Relaxed structures: Hf3ZrTa2N6

A uniaxial stress strained Hf3ZrTa2N6 along [001]. Positive strain is tensile. Indices refer to the conventional cell of the ordered crystal (C2). The atoms and the rest of the lattice relaxed, so that the only stress is the imposed one.

Hf3ZrTa2N6 (C2), -1.2% uniaxial strain along [001], relaxed in PBE (VASP):
{"group": "C2", "cell": {"a": 9.278, "b": 5.369, "c": 6.234, "beta": 118.79}, "sites": [["Hf", "2a", 0, 0.7493, 0], ["Hf", "4c", 0.1667, 0.0833, 0.4996], ["N", "4c", 0.083, 0.4104, 0.2441], ["N", "4c", 0.0874, 0.9223, 0.7558], ["N", "4c", 0.2483, 0.9175, 0.2443], ["Ta", "4c", 0.1671, 0.2503, 0.9999], ["Zr", "2b", 0, 0.5832, 0.5]]}

Hf3ZrTa2N6 (C2), +1.2% uniaxial strain along [001], relaxed in PBE (VASP):
{"group": "C2", "cell": {"a": 9.29, "b": 5.347, "c": 6.385, "beta": 119.88}, "sites": [["Hf", "2a", 0, 0.749, 0], ["Hf", "4c", 0.1665, 0.0833, 0.4995], ["N", "4c", 0.0834, 0.4103, 0.244], ["N", "4c", 0.0873, 0.9224, 0.756], ["N", "4c", 0.2486, 0.9174, 0.244], ["Ta", "4c", 0.1672, 0.2504, 0.9999], ["Zr", "2b", 0, 0.5836, 0.5]]}

Hf3ZrTa2N6 (C2), +2.4% uniaxial strain along [001], relaxed in PBE (VASP):
{"group": "C2", "cell": {"a": 9.299, "b": 5.337, "c": 6.461, "beta": 120.44}, "sites": [["Hf", "2a", 0, 0.7485, 0], ["Hf", "4c", 0.1663, 0.0838, 0.4995], ["N", "4c", 0.0836, 0.4103, 0.244], ["N", "4c", 0.0872, 0.9224, 0.7562], ["N", "4c", 0.2488, 0.9173, 0.2439], ["Ta", "4c", 0.1672, 0.25, 0], ["Zr", "2b", 0, 0.5842, 0.5]]}

Hf3ZrTa2N6 (C2), +2.4% uniaxial strain along [001], other dimensions held, relaxed in PBE (VASP):
{"group": "C2", "cell": {"a": 9.337, "b": 5.358, "c": 6.461, "beta": 119.91}, "sites": [["Hf", "2a", 0, 0.7488, 0], ["Hf", "4c", 0.1664, 0.0835, 0.4995], ["N", "4c", 0.0834, 0.4102, 0.2438], ["N", "4c", 0.0874, 0.9225, 0.7563], ["N", "4c", 0.2486, 0.9174, 0.2438], ["Ta", "4c", 0.1672, 0.2502, 0], ["Zr", "2b", 0, 0.5837, 0.5]]}
